Relaxed structures: MgY2SiO6

In MgY2SiO6, a fraction x of the Y atoms was replaced by In. Every composition used one cell of 10 atoms with 2 of these sites, and the atoms and the lattice relaxed.

MgY2SiO6 (R-3), relaxed in HSE06 (our DFT code):
{"group": "R-3", "cell": {"a": 5.302, "c": 12.592}, "sites": [["Mg", "3a", 0, 0, 0], ["O", "18f", 0.0282, 0.4345, 0.2476], ["Si", "3b", 0, 0, 0.5], ["Y", "6c", 0, 0, 0.2561]]}

MgY2SiO6 (R-3), relaxed in LDA (our DFT code):
{"group": "R-3", "cell": {"a": 5.251, "c": 12.421}, "sites": [["Mg", "3a", 0, 0, 0], ["O", "18f", 0.0263, 0.4349, 0.2479], ["Si", "3b", 0, 0, 0.5], ["Y", "6c", 0, 0, 0.2546]]}

MgY2SiO6 (R-3), relaxed in PBE0 (our DFT code):
{"group": "R-3", "cell": {"a": 5.302, "c": 12.591}, "sites": [["Mg", "3a", 0, 0, 0], ["O", "18f", 0.0281, 0.4346, 0.2476], ["Si", "3b", 0, 0, 0.5], ["Y", "6c", 0, 0, 0.2559]]}

MgYInSiO6 (R3), relaxed in PBEsol (VASP):
{"group": "R3", "cell": {"a": 5.269, "c": 12.777}, "sites": [["In", "3a", 0, 0, 0.2701], ["Mg", "3a", 0, 0, 0.0019], ["O", "9b", 0.0272, 0.4132, 0.2443], ["O", "9b", 0.0959, 0.7302, 0.0823], ["Si", "3a", 0, 0, 0.4979], ["Y", "3a", 0, 0, 0.7503]]}

MgYInSiO6 (R3), relaxed in r2SCAN (our DFT code):
{"group": "R3", "cell": {"a": 5.262, "c": 12.824}, "sites": [["In", "3a", 0, 0, 0.2718], ["Mg", "3a", 0, 0, 0.002], ["O", "9b", 0.0264, 0.4126, 0.243], ["O", "9b", 0.0979, 0.7314, 0.0818], ["Si", "3a", 0, 0, 0.4981], ["Y", "3a", 0, 0, 0.7535]]}

MgYInSiO6 (R3), relaxed in LDA (our DFT code):
{"group": "R3", "cell": {"a": 5.215, "c": 12.629}, "sites": [["In", "3a", 0, 0, 0.2697], ["Mg", "3a", 0, 0, 0.0019], ["O", "9b", 0.0267, 0.4132, 0.2444], ["O", "9b", 0.0971, 0.732, 0.0822], ["Si", "3a", 0, 0, 0.498], ["Y", "3a", 0, 0, 0.7509]]}

MgYInSiO6 (R3), relaxed in r2SCAN+rVV10 (VASP):
{"group": "R3", "cell": {"a": 5.251, "c": 12.75}, "sites": [["In", "3a", 0, 0, 0.2694], ["Mg", "3a", 0, 0, 0.0017], ["O", "9b", 0.0262, 0.4142, 0.244], ["O", "9b", 0.0985, 0.7337, 0.0824], ["Si", "3a", 0, 0, 0.498], ["Y", "3a", 0, 0, 0.7518]]}

MgYInSiO6 (R3), relaxed in PBE0 (our DFT code):
{"group": "R3", "cell": {"a": 5.243, "c": 12.924}, "sites": [["In", "3a", 0, 0, 0.2746], ["Mg", "3a", 0, 0, 0.0026], ["O", "9b", 0.0236, 0.4094, 0.2405], ["O", "9b", 0.0969, 0.7292, 0.0809], ["Si", "3a", 0, 0, 0.4978], ["Y", "3a", 0, 0, 0.7608]]}

MgIn2SiO6 (R-3), relaxed in HSE06 (our DFT code):
{"group": "R-3", "cell": {"a": 5.223, "c": 12.946}, "sites": [["In", "6c", 0, 0, 0.2719], ["Mg", "3a", 0, 0, 0], ["O", "18f", 0.0371, 0.4103, 0.2484], ["Si", "3b", 0, 0, 0.5]]}

MgIn2SiO6 (R-3), relaxed in LDA (our DFT code):
{"group": "R-3", "cell": {"a": 5.184, "c": 12.79}, "sites": [["In", "6c", 0, 0, 0.2694], ["Mg", "3a", 0, 0, 0], ["O", "18f", 0.0348, 0.4113, 0.2486], ["Si", "3b", 0, 0, 0.5]]}

MgIn2SiO6 (R-3), relaxed in PBE0 (our DFT code):
{"group": "R-3", "cell": {"a": 5.223, "c": 12.941}, "sites": [["In", "6c", 0, 0, 0.2717], ["Mg", "3a", 0, 0, 0], ["O", "18f", 0.0371, 0.4103, 0.2484], ["Si", "3b", 0, 0, 0.5]]}
